Relaxed structures: AgP2BiSe6

Sheets with different numbers of (0001) layers were taken from layered AgP2BiSe6, stacked as in the bulk. Each sheet stands free in vacuum, and its atoms and in-plane lattice relaxed.

A sheet of AgP2BiSe6 (R-3), 4 layers, relaxed in r2SCAN+D3(BJ):
40
Lattice="6.6619 0 0 -3.3309 5.7693 0 0 0 36.0968" pbc="T T F"
Se 4.418 0.145 6.248
Se 1.247 1.87 6.248
Se 4.327 3.754 6.248
P 3.331 1.923 6.923
Ag 0 3.846 7.831
Bi 0 0 8.157
P 3.331 1.923 9.194
Se 2.441 0.03 9.83
Se 5.415 2.099 9.83
Se 2.137 3.641 9.83
Se 0.834 1.93 12.961
Se -2.076 4.082 12.961
Se 1.243 5.526 12.961
P 0 0 13.562
Bi 3.331 1.923 14.552
Ag 0 3.846 15.129
P 0 0 15.827
Se 2.08 0.117 16.522
Se 5.521 1.743 16.522
Se 2.392 3.91 16.522
Se 1.141 2.104 19.575
Se -2.08 3.729 19.575
Se 0.939 5.706 19.575
P 0 3.846 20.27
Ag 0 0 20.968
Bi 3.331 1.923 21.545
P 0 3.846 22.535
Se -0.834 1.916 23.136
Se 2.088 4.089 23.136
Se -1.255 5.533 23.136
Se 4.525 0.206 26.267
Se 1.246 1.748 26.267
Se 4.221 3.816 26.267
P 3.331 1.923 26.902
Bi 0 3.846 27.94
Ag 0 0 28.266
P 3.331 1.923 29.174
Se 2.335 0.092 29.849
Se 5.415 1.976 29.849
Se 2.243 3.702 29.849

A sheet of AgP2BiSe6 (R-3), 4 layers, relaxed in PBE+D3(BJ):
40
Lattice="6.6296 0 0 -3.3148 5.7414 0 0 0 36.0968" pbc="T T F"
Se 4.492 0.176 6.41
Se 1.221 1.763 6.41
Se 4.231 3.803 6.41
P 3.315 1.914 7.107
Ag 0 3.828 7.778
Bi 0 0 8.437
P 3.315 1.914 9.387
Se -1.218 2.199 10
Se 2.02 3.587 10
Se -0.801 5.697 10
Se 0.792 1.971 13.015
Se -2.004 4.07 13.015
Se 1.212 5.442 13.015
P 0 0 13.604
Bi 3.315 1.914 14.563
Ag 0 3.828 15.314
P 0 0 15.877
Se 2.088 0.155 16.599
Se 5.451 1.731 16.599
Se 2.405 3.855 16.599
Se 1.178 2.097 19.498
Se -2.088 3.673 19.498
Se 0.91 5.714 19.498
P 0 3.828 20.219
Ag 0 0 20.783
Bi 3.315 1.914 21.534
P 0 3.828 22.493
Se -0.792 1.857 23.082
Se 2.103 4.127 23.082
Se -1.311 5.499 23.082
Se 4.61 0.241 26.097
Se 1.218 1.629 26.097
Se 4.116 3.872 26.097
P 3.315 1.914 26.71
Bi 0 3.828 27.66
Ag 0 0 28.319
P 3.315 1.914 28.989
Se 2.398 0.025 29.687
Se 5.409 2.064 29.687
Se 2.137 3.652 29.687
